Tetragonal CdZn4S5 from first principles

CdZn4S5 was built from CdZn4Se5 (I-4m2) by replacing Se by S.

How was it computed?
LDA: plane-wave DFT (VASP), gave the structure
mBJ: DFT with a model potential (VASP), at the LDA geometry
MACE-MPA-0: machine-learned potential, relaxed for itself

Computing times, on virtual CPUs of a shared server
Method | k-points | One run
LDA (VASP) | 6×6×6 | 2.4 min on 1 CPU
mBJ (VASP) | 6×6×6 | 2 min on 4 CPUs
MACE-MPA-0 | n/a | under 1 s on 1 CPU
One run is the wall time to compute the 10-atom cell from scratch, at fixed geometry with those k-points, plus any analysis of its bands, orbitals and charges, which differs between methods.

The formation energy's elemental references include the S8 molecule.

Where are the atoms?
data_CdZn4S5
_symmetry_space_group_name_H-M 'I-4m2'
_symmetry_Int_Tables_number 119
_cell_length_a 3.802
_cell_length_b 3.802
_cell_length_c 27.185
_cell_angle_alpha 90
_cell_angle_beta 90
_cell_angle_gamma 90
loop_
_atom_site_label
_atom_site_fract_x
_atom_site_fract_y
_atom_site_fract_z
Zn1 0 0 0.1061
Zn2 0 0 0.298
S1 0 0.5 0.25
S2 0.5 0 0.1541
S3 0 0.5 0.0585
Cd1 0 0 0.5

Zn has 4 S at 2.30 to 2.31 Å; Cd has 4 S at 2.48 Å.

What does the calculation predict?
Property | Method and value
Band gap (eV) | LDA gives 1.74, mBJ gives 3.46
Formation energy (eV/atom) | LDA gives −0.841, MACE-MPA-0 gives −0.774
Volume per atom (Å³) | LDA gives 19.65, MACE-MPA-0 gives 21.30
Bulk modulus (GPa) | MACE-MPA-0 gives 66
Harmonic-mean electron mass (m_e) | LDA gives 0.160
Harmonic-mean hole mass (m_e) | LDA gives 0.34

In LDA the gap is direct; the valence edge is mainly S p; the conduction edge is mainly S s and Zn s.

What has been measured?
A sample of this composition has been made, with a cell that fits P63mc (Raviprakash et al., 2009).

What is known of its stability?
At 0 K, MACE-MPA-0 finds no imaginary vibration in a supercell of 40 atoms.